Computed properties of Li2B2STe2Se (C2)

This crystal was built from Cu2B2SSe3 (C2) by replacing 66.7% of the Se by Te in an ordered pattern, then replacing Cu by Li.

Method
Structure relaxed by r2SCAN in our DFT code. Also run on that structure: the hybrid HSE06 (VASP). Relaxed separately: PBEsol (our DFT code).

Computing times, on virtual CPUs of a shared AMD EPYC server
Method | k-points | One run
r2SCAN (our DFT code) | 5×5×5 | 60 s on 1 CPU
PBEsol (our DFT code) | 5×5×5 | 31 s on 1 CPU
revTPSS (VASP) | 5×5×5 | not given
v2-sregTM (VASP) | 5×5×5 | not given
TPSSh (VASP) | 3×3×3 | not given
HSE06 (VASP) | 3×3×3 | not given
One run is the wall time to compute the 8-atom cell from scratch, at fixed geometry with those k-points, plus any analysis of its bands, orbitals and charges, which differs between methods.

Spin-orbit coupling is left out of the properties listed below, though the crystal holds Te. The formation energy's elemental references include the S8 molecule.

Properties
Property | r2SCAN | HSE06 | PBEsol
Band gap (eV) | 1.93 | 2.31 | 1.38
Formation energy (eV/atom) | −0.513 | n/a | −0.429
Volume per atom (Å³) | 19.51 | n/a | 18.94
Mean static permittivity | 8.8 | n/a | 9.5
Bulk modulus (GPa) | n/a | n/a | 50
Harmonic-mean electron mass (m_e) | 0.425 | n/a | 0.414

In r2SCAN the gap is direct; the valence edge is mainly Te p, Se p and S p; the conduction edge is mainly B p and Li p.

Stability
At 0 K, r2SCAN finds no imaginary vibration at the zone centre.

Structure
data_Li2B2STe2Se
_symmetry_space_group_name_H-M 'C2'
_symmetry_Int_Tables_number 5
_cell_length_a 10.652
_cell_length_b 6.045
_cell_length_c 5.635
_cell_angle_alpha 90
_cell_angle_beta 120.63
_cell_angle_gamma 90
loop_
_atom_site_label
_atom_site_fract_x
_atom_site_fract_y
_atom_site_fract_z
B1 0.1121 0.4776 0.3742
S1 0 0.3182 0.5
Li1 0.4198 0.4981 0.1755
Se1 0 0.6514 0
Te1 0.2509 0.2342 0.2949

Li has 1 S at 2.49, 1 Se at 2.64 and 2 Te at 2.73 Å; B has 1 S at 1.93, 1 Se at 2.10 and 2 Te at 2.29 Å.